Relaxed structures: KLaTa2O6

In KLaTa2O6, one O atom in 18 (site 1 of 3) was replaced by N, F or P. All runs used one cell of 30 atoms, in which the atoms and the lattice relaxed.

KLaTa2O6 (Cmmm), relaxed in PBEsol (VASP):
{"group": "Cmmm", "cell": {"a": 5.691, "b": 5.693, "c": 7.986}, "sites": [["K", "2b", 0, 0.5, 0], ["La", "2c", 0, 0.5, 0.5], ["O", "2a", 0, 0, 0], ["O", "2d", 0, 0, 0.5], ["O", "8m", 0.25, 0.25, 0.2677], ["Ta", "4k", 0, 0, 0.2486]]}

N substituting for O (site 1 of 3) in KLaTa2O6 (Cmmm), 1 in 18, relaxed in PBEsol (VASP):
{"group": "Cmmm", "cell": {"a": 5.68, "b": 17.053, "c": 8.017}, "sites": [["K", "2b", 0, 0.5, 0], ["K", "4i", 0, 0.1676, 0], ["La", "2c", 0, 0.5, 0.5], ["La", "4j", 0, 0.163, 0.5], ["N", "2a", 0, 0, 0], ["O", "2d", 0, 0, 0.5], ["O", "4i", 0, 0.3376, 0], ["O", "4j", 0, 0.3267, 0.5], ["O", "8m", 0.25, 0.25, 0.2554], ["O", "16r", 0.25, 0.4166, 0.2773], ["Ta", "4k", 0, 0, 0.2425], ["Ta", "8n", 0, 0.332, 0.2481]]}

F substituting for O (site 1 of 3) in KLaTa2O6 (Cmmm), 1 in 18, relaxed in PBEsol (VASP):
{"group": "Cmmm", "cell": {"a": 5.691, "b": 17.082, "c": 8.058}, "sites": [["F", "2a", 0, 0, 0], ["K", "2b", 0, 0.5, 0], ["K", "4i", 0, 0.1682, 0], ["La", "2c", 0, 0.5, 0.5], ["La", "4j", 0, 0.1697, 0.5], ["O", "2d", 0, 0, 0.5], ["O", "4i", 0, 0.3301, 0], ["O", "4j", 0, 0.3377, 0.5], ["O", "8m", 0.25, 0.25, 0.2757], ["O", "16r", 0.25, 0.0833, 0.2611], ["Ta", "4k", 0, 0, 0.2626], ["Ta", "8n", 0, 0.3344, 0.249]]}

P substituting for O (site 1 of 3) in KLaTa2O6 (Cmmm), 1 in 18, relaxed in PBEsol (VASP):
{"group": "Cmmm", "cell": {"a": 5.69, "b": 17.04, "c": 8.344}, "sites": [["K", "2b", 0, 0.5, 0], ["K", "4i", 0, 0.1747, 0], ["La", "2c", 0, 0.5, 0.5], ["La", "4j", 0, 0.1672, 0.5], ["O", "2d", 0, 0, 0.5], ["O", "4i", 0, 0.3405, 0], ["O", "4j", 0, 0.3152, 0.5], ["O", "8m", 0.25, 0.25, 0.2481], ["O", "16r", 0.2461, 0.4147, 0.2946], ["P", "2a", 0, 0, 0], ["Ta", "4k", 0, 0, 0.2691], ["Ta", "8n", 0, 0.3321, 0.2477]]}
